Relaxed structures: SrPtIn

In SrPtIn, one In atom in 9 was replaced by Cd, Sn or Pb. All runs used one cell of 27 atoms, in which the atoms and the lattice relaxed.

SrPtIn (P31m), relaxed in r2SCAN:
{"group": "P31m", "cell": {"a": 7.669, "c": 4.318}, "sites": [["In", "3c", 0, 0.7535, 0.5002], ["Pt", "1a", 0, 0, 0.0004], ["Pt", "2b", "1/3", "2/3", 0.4997], ["Sr", "3c", 0, 0.4127, 0.9998]]}

SrPtIn (P31m), relaxed in PBEsol:
{"group": "P31m", "cell": {"a": 7.584, "c": 4.282}, "sites": [["In", "3c", 0, 0.752, 0.5002], ["Pt", "1a", 0, 0, 0.0003], ["Pt", "2b", "1/3", "2/3", 0.4997], ["Sr", "3c", 0, 0.4123, 0.9999]]}

SrPtIn (P31m), relaxed in HSE06:
{"group": "P31m", "cell": {"a": 7.687, "c": 4.323}, "sites": [["In", "3c", 0, 0.7538, 0.5003], ["Pt", "1a", 0, 0, 0.0004], ["Pt", "2b", "1/3", "2/3", 0.4997], ["Sr", "3c", 0, 0.4125, 0.9998]]}

SrPtIn (P31m), relaxed in HSE12:
{"group": "P31m", "cell": {"a": 7.685, "c": 4.315}, "sites": [["In", "3c", 0, 0.7543, 0.5003], ["Pt", "1a", 0, 0, 0.0004], ["Pt", "2b", "1/3", "2/3", 0.4997], ["Sr", "3c", 0, 0.4127, 0.9998]]}

Cd substituting for In in SrPtIn (P31m), 1 in 9, relaxed in r2SCAN:
27
Lattice="7.6523 -0.01 4.3281 -3.8348 6.642 4.328 -3.8175 -6.6321 4.3281" pbc="T T T"
In -0.927 -1.627 2.17
In 1.873 -0.011 2.17
Cd -0.949 1.644 2.154
Sr -2.254 -3.9 4.339
Sr 1.593 -2.758 4.337
Sr -3.137 0.025 4.31
Pt 0.029 -0.05 4.344
Sr 4.504 0.002 4.339
Sr 1.547 2.729 4.31
Sr -2.247 3.892 4.31
Pt -3.809 6.597 4.313
Pt -0.002 -4.433 6.501
Pt 3.84 -2.215 6.501
Pt -3.813 -2.136 6.484
In -0.945 -1.639 6.499
In 1.892 -0.001 6.499
In -0.939 1.626 6.488
Pt -3.827 2.212 6.491
Pt 3.756 2.234 6.484
Pt -0.002 4.42 6.491
Sr 1.581 -2.739 8.665
Sr -3.163 0.014 8.664
Pt -0.001 0.001 8.656
Sr 1.569 2.746 8.664
In -0.952 -1.632 10.806
In 1.889 0.009 10.806
In -0.941 1.63 10.834

Cd substituting for In in SrPtIn (P31m), 1 in 9, relaxed in PBEsol:
27
Lattice="7.5668 -0.0087 4.2941 -3.7909 6.566 4.2941 -3.7759 -6.5574 4.2941" pbc="T T T"
Cd -0.941 1.629 2.139
In -0.924 -1.616 2.152
In 1.862 -0.008 2.152
Sr -2.232 -3.858 4.305
Sr 1.571 -2.722 4.302
Sr -3.099 0.023 4.278
Pt 0.026 -0.045 4.312
Sr 4.457 0.003 4.305
Sr 1.529 2.695 4.278
Sr -2.222 3.849 4.274
Pt -3.767 6.525 4.279
Pt 0 -4.381 6.45
Pt 3.794 -2.19 6.45
Pt -3.772 -2.123 6.433
In -0.938 -1.632 6.45
In 1.882 -0.004 6.45
In -0.935 1.619 6.439
Pt -3.783 2.19 6.441
Pt 3.724 2.205 6.433
Pt -0.005 4.371 6.441
Sr 1.563 -2.708 8.599
Sr -3.126 0.012 8.594
Pt -0.001 0.001 8.588
Sr 1.552 2.714 8.594
In -0.948 -1.622 10.721
In 1.878 0.01 10.721
In -0.937 1.623 10.745

Cd substituting for In in SrPtIn (P31m), 1 in 9, relaxed in HSE06:
27
Lattice="7.6676 -0.0111 4.3397 -3.8434 6.657 4.3397 -3.8242 -6.6459 4.3397" pbc="T T T"
In -0.926 -1.63 2.176
In 1.875 -0.013 2.176
Cd -0.949 1.644 2.159
Sr 1.596 -2.765 4.349
Sr -3.143 0.025 4.32
Sr 1.55 2.735 4.32
Sr -2.254 3.904 4.322
Pt -3.815 6.608 4.325
Sr -2.256 -3.909 4.351
Pt 0.03 -0.053 4.356
Sr 4.513 -0.001 4.351
Pt 0 -4.445 6.52
Pt 3.849 -2.222 6.52
Pt -3.818 -2.129 6.501
In -0.947 -1.638 6.516
In 1.892 0.001 6.516
In -0.939 1.626 6.505
Pt -3.834 2.214 6.508
Pt 3.752 2.242 6.501
Pt 0 4.428 6.508
Sr 1.582 -2.739 8.685
Sr -3.167 0.015 8.689
Pt -0.001 0.002 8.68
Sr 1.57 2.75 8.689
In -0.953 -1.632 10.835
In 1.89 0.009 10.835
In -0.941 1.631 10.865

Cd substituting for In in SrPtIn (P31m), 1 in 9, relaxed in HSE12:
27
Lattice="7.6636 -0.0109 4.3343 -3.8413 6.6534 4.3345 -3.8224 -6.6424 4.3343" pbc="T T T"
In -0.923 -1.627 2.174
In 1.871 -0.014 2.174
Cd -0.947 1.641 2.157
Sr -2.253 -3.906 4.346
Sr 1.597 -2.766 4.344
Pt 0.03 -0.052 4.349
Sr -3.144 0.025 4.313
Sr 4.509 -0.001 4.346
Sr 1.55 2.736 4.313
Sr -2.252 3.901 4.319
Pt -3.813 6.604 4.321
Pt 0 -4.443 6.512
Pt 3.848 -2.221 6.512
Pt -3.816 -2.125 6.493
In -0.945 -1.633 6.507
In 1.886 0.002 6.507
In -0.935 1.62 6.495
Pt -3.833 2.211 6.5
Pt 3.748 2.242 6.493
Pt 0.002 4.425 6.5
Sr 1.581 -2.738 8.673
Sr -3.166 0.015 8.679
Pt -0.001 0.002 8.67
Sr 1.57 2.75 8.679
In -0.95 -1.627 10.822
In 1.884 0.009 10.822
In -0.939 1.626 10.853

Sn substituting for In in SrPtIn (P31m), 1 in 9, relaxed in r2SCAN:
27
Lattice="7.6756 0.0069 4.308 -3.8329 6.6387 4.3098 -3.8438 -6.6438 4.308" pbc="T T T"
Pt -0.003 0.005 0.008
In -0.96 -1.644 2.15
In 1.904 0.009 2.15
Sn -0.942 1.632 2.155
Sr -2.262 -3.902 4.314
Sr 1.573 -2.724 4.312
Sr -3.182 0.001 4.31
Pt -0.017 0.029 4.293
Sr 4.511 0.008 4.314
Sr 1.59 2.756 4.31
Sr -2.247 3.893 4.305
Pt 0.011 -4.423 6.461
Pt -3.84 -2.249 6.463
Pt 3.825 -2.222 6.461
In -0.952 -1.622 6.451
In 1.88 0.013 6.451
In -0.95 1.646 6.476
Pt -3.834 2.219 6.468
Pt 3.868 2.201 6.463
Pt -0.005 4.43 6.468
Sr 1.587 -2.748 8.623
Sr -3.165 -0.006 8.612
Pt 0.003 -0.006 8.617
Sr 1.588 2.738 8.612
In -0.949 -1.642 10.783
In 1.897 0.001 10.783
In -0.942 1.632 10.756

Sn substituting for In in SrPtIn (P31m), 1 in 9, relaxed in PBEsol:
27
Lattice="7.5921 0.0071 4.2731 -3.7905 6.5653 4.2741 -3.8023 -6.5714 4.2731" pbc="T T T"
Pt -0.007 0.012 0.011
In -0.955 -1.638 2.133
In 1.896 0.008 2.133
Sn -0.939 1.626 2.136
Sr -2.237 -3.862 4.277
Sr 1.555 -2.693 4.274
Sr -3.144 -0.002 4.276
Pt -0.018 0.031 4.255
Sr 4.463 0.006 4.277
Sr 1.573 2.722 4.276
Sr -2.225 3.855 4.274
Pt 0.008 -4.374 6.408
Pt -3.799 -2.227 6.411
Pt 3.784 -2.194 6.408
In -0.945 -1.616 6.397
In -5.706 -0.009 6.423
In 1.872 0.011 6.397
In -0.944 1.634 6.42
Pt -3.794 2.191 6.415
Pt 3.829 2.177 6.411
Pt -0.001 4.382 6.415
In 2.86 4.937 6.423
Sr -3.125 -0.007 8.543
Pt 0.004 -0.007 8.547
Sr 1.568 2.703 8.543
Sr 1.567 -2.714 8.55
In -0.937 1.624 10.671

Sn substituting for In in SrPtIn (P31m), 1 in 9, relaxed in HSE06:
27
Lattice="7.6932 0.0088 4.3111 -3.84 6.6511 4.3129 -3.8542 -6.6581 4.3111" pbc="T T T"
Pt -0.003 0.006 0.01
In -0.964 -1.643 2.15
In 1.905 0.013 2.15
Sn -0.944 1.635 2.156
Sr -2.271 -3.912 4.318
Sr 1.574 -2.726 4.314
Sr -3.188 0.001 4.313
Pt -0.019 0.033 4.292
Sr 4.523 0.011 4.318
Sr 1.593 2.762 4.313
Sr -2.251 3.898 4.304
Pt 0.014 -4.431 6.465
Pt -3.847 -2.269 6.467
Pt 3.831 -2.227 6.465
In -0.955 -1.62 6.455
In 1.881 0.017 6.455
In -0.953 1.65 6.481
Pt -3.841 2.222 6.474
Pt 3.888 2.197 6.467
Pt -0.004 4.438 6.474
Sr 1.59 -2.754 8.635
Sr -3.171 -0.007 8.618
Pt 0.004 -0.007 8.624
Sr 1.591 2.743 8.618
In -0.953 -1.645 10.792
In 1.902 0.003 10.792
In -0.944 1.634 10.764

Sn substituting for In in SrPtIn (P31m), 1 in 9, relaxed in HSE12:
27
Lattice="7.6897 0.0089 4.3035 -3.8383 6.6481 4.3056 -3.8526 -6.655 4.3035" pbc="T T T"
Pt -0.001 0.002 0.008
In -0.962 -1.637 2.146
In 1.899 0.015 2.146
Sn -0.942 1.632 2.151
Sr -2.27 -3.908 4.311
Sr 1.573 -2.725 4.308
Sr -3.188 0.003 4.305
Pt -0.019 0.032 4.286
Sr 4.52 0.012 4.311
Sr 1.591 2.762 4.305
Sr -2.248 3.893 4.293
In -0.954 -1.613 6.444
In 1.874 0.02 6.444
Pt 0.015 -4.429 6.454
Pt -3.843 -2.27 6.456
Pt 3.828 -2.228 6.454
In -0.951 1.648 6.471
Pt -3.838 2.222 6.463
Pt 3.888 2.193 6.456
Pt -0.005 4.434 6.463
Sr 1.591 -2.756 8.622
Sr -3.172 -0.006 8.604
Pt 0.004 -0.007 8.611
Sr 1.591 2.744 8.604
In -0.941 1.631 10.745
In -0.953 -1.643 10.774
In 1.899 0.004 10.774

Pb substituting for In in SrPtIn (P31m), 1 in 9, relaxed in r2SCAN:
27
Lattice="7.6954 -0.0061 4.3039 -3.8547 6.6766 4.307 -3.8425 -6.6675 4.3039" pbc="T T T"
In -0.937 -1.661 2.148
In 1.907 -0.019 2.148
Pb -0.956 1.656 2.139
Sr -2.252 -3.918 4.315
Sr 1.59 -2.755 4.325
Sr -3.172 0.02 4.291
Pt 0.016 -0.028 4.328
Sr 4.519 -0.009 4.315
Sr 1.569 2.757 4.291
Sr -2.262 3.918 4.281
Pt -3.809 -2.129 6.448
Pt 3.748 2.234 6.448
Pt 0.017 -4.456 6.471
Pt 3.85 -2.243 6.471
In -0.951 -1.63 6.462
In 1.887 0.009 6.462
In -0.954 1.653 6.467
Pt -3.837 2.243 6.458
Pt -0.024 4.445 6.458
Sr 1.589 -2.752 8.619
Sr -3.173 0.014 8.617
Pt -0.001 0.001 8.617
Sr 1.574 2.755 8.617
In -0.967 -1.659 10.758
In 1.92 0.007 10.758
In -0.944 1.635 10.765
Pt 0.027 -0.047 12.876

Pb substituting for In in SrPtIn (P31m), 1 in 9, relaxed in PBEsol:
27
Lattice="7.613 -0.0046 4.268 -3.8117 6.6021 4.2702 -3.8025 -6.5954 4.268" pbc="T T T"
In -0.936 -1.653 2.129
In 1.9 -0.016 2.129
Pb -0.953 1.65 2.123
Sr -2.227 -3.877 4.276
Sr 1.572 -2.723 4.283
Sr -3.136 0.014 4.26
Pt 0.014 -0.024 4.286
Sr 4.471 -0.01 4.276
Sr 1.556 2.723 4.26
Sr -2.241 3.881 4.252
Pt 0.013 -4.402 6.416
Pt 3.806 -2.213 6.416
Pt -3.773 -2.124 6.396
In -0.942 -1.627 6.406
In -5.707 0.012 6.4
In 1.88 0.002 6.406
In -0.947 1.641 6.408
Pt -3.799 2.214 6.402
Pt 3.726 2.205 6.396
Pt -0.018 4.397 6.402
In 2.843 4.948 6.4
Sr 1.568 -2.716 8.545
Sr -3.133 0.012 8.542
Pt 0 0.001 8.544
Sr 1.556 2.72 8.542
In -0.941 1.631 10.676
Pt 0.021 -0.036 12.774

Pb substituting for In in SrPtIn (P31m), 1 in 9, relaxed in HSE06:
27
Lattice="7.7118 -0.0041 4.309 -3.8614 6.6882 4.3125 -3.8524 -6.6807 4.309" pbc="T T T"
In -0.942 -1.659 2.149
In 1.908 -0.014 2.149
Pb -0.956 1.656 2.142
Sr -2.259 -3.926 4.321
Sr 1.591 -2.755 4.33
Sr -3.18 0.019 4.297
Pt 0.013 -0.022 4.33
Sr 4.529 -0.006 4.321
Sr 1.573 2.763 4.297
Sr -2.266 3.924 4.284
Pt 0.019 -4.464 6.478
Pt 3.856 -2.249 6.478
Pt -3.816 -2.144 6.456
In -0.953 -1.627 6.469
In 1.886 0.012 6.469
In -0.957 1.657 6.475
Pt -3.844 2.249 6.467
Pt 3.765 2.232 6.456
Pt -0.026 4.453 6.467
Sr 1.593 -2.759 8.633
Sr -3.178 0.013 8.626
Pt 0 0 8.627
Sr 1.578 2.759 8.626
In -0.967 -1.663 10.773
In 1.924 0.006 10.773
In -0.944 1.635 10.776
Pt 0.026 -0.044 12.893

Pb substituting for In in SrPtIn (P31m), 1 in 9, relaxed in HSE12:
27
Lattice="7.708 -0.004 4.3017 -3.8597 6.6852 4.3057 -3.8505 -6.6773 4.3017" pbc="T T T"
In -0.94 -1.653 2.144
In 1.901 -0.013 2.144
Pb -0.954 1.653 2.138
Sr -2.258 -3.922 4.315
Sr 1.59 -2.754 4.324
Sr -3.18 0.021 4.288
Pt 0.012 -0.021 4.323
Sr 4.525 -0.006 4.315
Sr 1.572 2.764 4.288
Sr -2.263 3.92 4.273
Pt -3.811 -2.143 6.445
Pt 3.762 2.229 6.445
Pt 0.021 -4.464 6.467
Pt 3.855 -2.25 6.467
In -0.952 -1.62 6.459
In 1.879 0.015 6.459
In -0.955 1.655 6.465
Pt -3.84 2.25 6.457
Pt -0.029 4.45 6.457
Sr 1.594 -2.761 8.621
Sr -3.178 0.013 8.613
Pt 0 0 8.614
Sr 1.578 2.759 8.613
In -0.966 -1.662 10.755
In 1.922 0.006 10.755
In -0.941 1.631 10.758
Pt 0.027 -0.046 12.871
